Relaxed structures: GaNbO4

The Ga and Nb atoms of GaNbO4 were arranged in different patterns on the sites that they share. All patterns used one cell of 24 atoms with 8 of these sites, and the atoms and the lattice relaxed.

GaNbO4 (P-1), relaxed in r2SCAN (VASP):
{"group": "P-1", "cell": {"a": 3.796, "b": 6.538, "c": 6.634, "alpha": 72.81, "beta": 90.0, "gamma": 73.12}, "sites": [["Ga", "2i", 0.3027, 0.3945, 0.6842], ["Nb", "2i", 0.3964, 0.2072, 0.2679], ["O", "2i", 0.1381, 0.7238, 0.7027], ["O", "2i", 0.2411, 0.5179, 0.3544], ["O", "2i", 0.3627, 0.2746, 0.9844], ["O", "2i", 0.4459, 0.1082, 0.6346]]}

GaNbO4 (started in P-1), relaxed in PBEsol (VASP) (doubtful: it relaxed to a cell whose proportions differ from the given one's by over 8%):
{"group": "C2/m", "cell": {"a": 12.537, "b": 3.788, "c": 6.613, "beta": 107.96}, "sites": [["Ga", "4i", 0.1966, 0, 0.3144], ["Nb", "4i", 0.1034, 0, 0.7297], ["O", "4i", 0.0541, 0, 0.3663], ["O", "4i", 0.1374, 0, 0.0145], ["O", "4i", 0.1374, 0.5, 0.7016], ["O", "4i", 0.2416, 0.5, 0.3542]]}

GaNbO4 (P1), P1 order with 65% unlike pairs, relaxed in PBEsol (VASP) (doubtful: it relaxed to a cell whose proportions differ from the given one's by over 8%):
24
Lattice="-6.3227 1.8145 0.0051 -0.0102 7.2256 -0.0163 2.0431 -3.6013 -6.6231" pbc="T T T"
O -2.484 -1.736 -6.589
O -2.788 1.699 -6.449
Ga 0.373 -0.009 -5.089
O -0.29 -1.759 -4.756
O -0.404 1.694 -4.725
Nb -2.555 1.77 -4.676
Nb 0.233 3.584 -4.676
Ga -2.37 5.421 -4.705
O -4.296 5.354 -4.491
O -1.972 3.594 -4.414
O -2.195 -0.02 -4.115
O -4.376 1.849 -4.044
O 0.02 3.532 -2.653
O -2.031 5.374 -2.475
O -2.377 1.824 -2.333
O 0.001 0.16 -2.163
Nb -1.896 -0.095 -1.883
Ga -1.773 3.614 -1.869
O -3.927 3.742 -1.918
O -4.011 7.136 -1.906
Nb -4.49 1.899 -1.77
Ga -4.759 5.406 -1.664
O -1.257 3.638 -0.179
O -1.85 7.094 -0.069

GaNbO4 (P1), P1 order with 62% unlike pairs, relaxed in r2SCAN (VASP):
24
Lattice="-6.224 1.8645 -0.0342 0.0066 7.4803 0.006 1.9595 -3.7435 -6.4548" pbc="T T T"
O 0.321 -0.075 -6.418
Ga -2.387 5.601 -4.794
Nb -2.494 1.851 -4.701
O -0.358 -1.92 -4.588
O -0.337 1.875 -4.592
Ga 0.11 -0.038 -4.49
Nb 0.218 3.736 -4.532
O -2.022 -0.03 -4.231
O -1.97 3.728 -4.215
O -4.252 1.862 -4.089
O -4.216 5.586 -4.019
O -0.055 -0.043 -2.499
O -0.008 3.725 -2.402
O -2.139 1.851 -2.311
O -2.193 5.575 -2.124
O -3.847 7.469 -1.978
O -3.86 3.696 -1.938
Ga -4.387 5.579 -1.936
Nb -1.859 -0.022 -1.844
Ga -4.521 1.847 -1.813
Nb -1.854 3.7 -1.733
O -4.792 1.784 -0.047
O -4.584 5.604 -0.026
O -1.569 7.501 -0.022

GaNbO4 (P1), P1 order with 62% unlike pairs, relaxed in PBEsol (VASP) (doubtful: it relaxed to a cell whose proportions differ from the given one's by over 8%):
24
Lattice="-6.2375 1.862 -0.0296 0.0072 7.4722 0.0083 1.9675 -3.7414 -6.4234" pbc="T T T"
O 0.339 -0.071 -6.389
O -2.632 1.857 -6.431
Ga -2.395 5.596 -4.771
Nb -2.489 1.846 -4.652
O -0.363 -1.917 -4.576
O -0.349 1.873 -4.566
Ga 0.124 -0.037 -4.473
Nb 0.213 3.732 -4.509
O -2.034 -0.031 -4.196
O -1.962 3.725 -4.174
O -4.254 1.865 -4.042
O -4.232 5.578 -3.999
O -0.055 -0.041 -2.489
O -0.004 3.716 -2.387
O -2.139 1.848 -2.307
O -2.179 5.566 -2.127
O -3.844 7.454 -1.959
O -3.855 3.697 -1.919
Ga -4.399 5.569 -1.913
Nb -1.864 -0.027 -1.846
Ga -4.531 1.848 -1.805
Nb -1.851 3.697 -1.738
O -4.834 1.771 -0.047
O -1.567 7.485 -0.02

GaNbO4 (P1), P1 order with 59% unlike pairs, relaxed in r2SCAN (VASP):
24
Lattice="-6.3766 1.8501 0.0265 -0.0354 7.2853 -0.0082 2.0914 -3.6448 -6.6135" pbc="T T T"
O -3.053 1.7 -6.436
Ga 0.413 -0.047 -4.919
O -0.311 -1.788 -4.753
O -0.171 1.73 -4.757
Nb 0.276 3.554 -4.763
Ga -2.647 1.788 -4.717
Ga -2.371 5.503 -4.727
O -4.311 5.459 -4.461
O -1.964 3.558 -4.25
O -2.117 0.063 -4.079
O -4.393 1.809 -3.922
O 0.075 3.575 -2.564
O -2.111 5.449 -2.462
O -0.002 0.149 -2.195
O -2.402 1.838 -2.16
Nb -1.9 -0.027 -1.972
Nb -1.762 3.655 -1.972
O -3.918 3.768 -1.924
O -4.031 7.191 -1.873
Nb -4.538 1.877 -1.806
Ga -4.717 5.45 -1.515
O -1.567 3.691 -0.194
O -1.831 7.212 -0.116
O -4.584 1.868 0.011

GaNbO4 (P1), P1 order with 59% unlike pairs, relaxed in PBEsol (VASP) (doubtful: it relaxed to a cell whose proportions differ from the given one's by over 8%):
24
Lattice="-6.3455 1.8445 0.0162 -0.0277 7.2889 -0.0088 2.0675 -3.6439 -6.5946" pbc="T T T"
O -3.065 1.717 -6.423
Ga 0.403 -0.043 -4.899
O -0.216 1.731 -4.76
O -0.309 -1.796 -4.737
Ga -2.606 1.782 -4.718
Nb 0.259 3.561 -4.745
Ga -2.367 5.501 -4.731
O -4.297 5.443 -4.457
O -1.951 3.569 -4.235
O -2.11 0.047 -4.071
O -4.369 1.814 -3.92
O 0.078 3.572 -2.561
O -2.094 5.45 -2.438
O -0.003 0.159 -2.194
O -2.392 1.834 -2.178
Nb -1.898 -0.031 -1.965
Nb -1.76 3.651 -1.971
O -3.892 3.767 -1.926
O -4.01 7.196 -1.879
Nb -4.51 1.873 -1.823
Ga -4.69 5.45 -1.515
O -1.558 3.673 -0.191
O -1.818 7.223 -0.112
O -4.559 1.867 -0.003
